Computed properties of Mn2P (P4/nmm)

This crystal was built from Mn2As (P4/nmm) by replacing As by P.

How was it computed?
r2SCAN: meta-GGA DFT (our DFT code), gave the structure
HSE06: hybrid DFT (our DFT code), relaxed for itself
PBEsol: plane-wave DFT (our DFT code), relaxed for itself

Computing times, on virtual CPUs of a shared AMD EPYC server
Method | k-points | One run
r2SCAN (our DFT code) | 10×10×6 | 91 s on 1 CPU
PBEsol (our DFT code) | 10×10×6 | 54 s on 1 CPU
TASK (VASP) | 10×10×6 | not given
LAK (VASP) | 10×10×6 | not given
HSE06 (our DFT code) | 8×8×5 | 54 s on 8 CPUs
PBEsol+DMFT (w2dynamics) | 12×12×8 | not given
One run is the wall time to compute the 6-atom cell from scratch, at fixed geometry with those k-points, plus any analysis of its bands, orbitals and charges, which differs between methods. DMFT's k-points and times are for primitive cells, which can have fewer atoms, and one run covers its bands and all the iterations of its loop.

r2SCAN tends to overstate a metal's moments. The formation energy's elemental references include antiferromagnetic fcc Mn and orthorhombic P. HSE06 tends to make a metal's bands too wide and its moments too large, so a GGA is often nearer to measurement. Bulk Mn2P was computed with parallel spins. At its relaxed geometry under PBEsol, the lower of two antiparallel starts ends about 25 meV per magnetic atom lower, so the moment, gap and stability given are not the ground state's. That test may not hold for r2SCAN, which finds much larger moments.

Where are the atoms?
The crystal is tetragonal (P4/nmm). Its primitive cell in extended XYZ format, in Å:
6
Lattice="3.4845 0 0 0 0 -3.4845 0 6.1012 0" pbc="T T T"
Mn 0 0 0
Mn 1.742 0 -1.742
Mn 1.742 2.204 0
Mn 0 3.898 -1.742
P 1.742 4.555 0
P 0 1.546 -1.742

What does the calculation predict?
Property | Method and value
Formation energy (eV/atom) | r2SCAN gives −0.514, PBEsol gives −0.505
Spin moment per atom (μB) | r2SCAN gives 1.71, HSE06 gives 2.94, PBEsol gives 1.26
Volume per atom (Å³) | r2SCAN gives 12.35, PBEsol gives 11.36
Bulk modulus (GPa) | PBEsol gives 179

It has no band gap in r2SCAN, and the states at the Fermi level are mainly Mn d. It has none in HSE06 either. Dynamical mean-field theory (PBEsol+DMFT in w2dynamics; U = 6 eV and J = 0.76 eV on Mn d; a static U of 2 eV on P p) describes the paramagnet at 600 K. Such results depend on U and J, and some true Mott insulators stay metals. The paramagnet is a bad metal, in which d electrons of Mn scatter too strongly to form quasiparticles, so it has no mass enhancement. It has unscreened d moments of up to 2.8 μB.

What has been measured?
A sample of this composition has been made, with a cell that fits P-62m (Rundqvist, 1961).

What is known of its stability?
At 0 K, r2SCAN finds no imaginary vibration at the zone centre.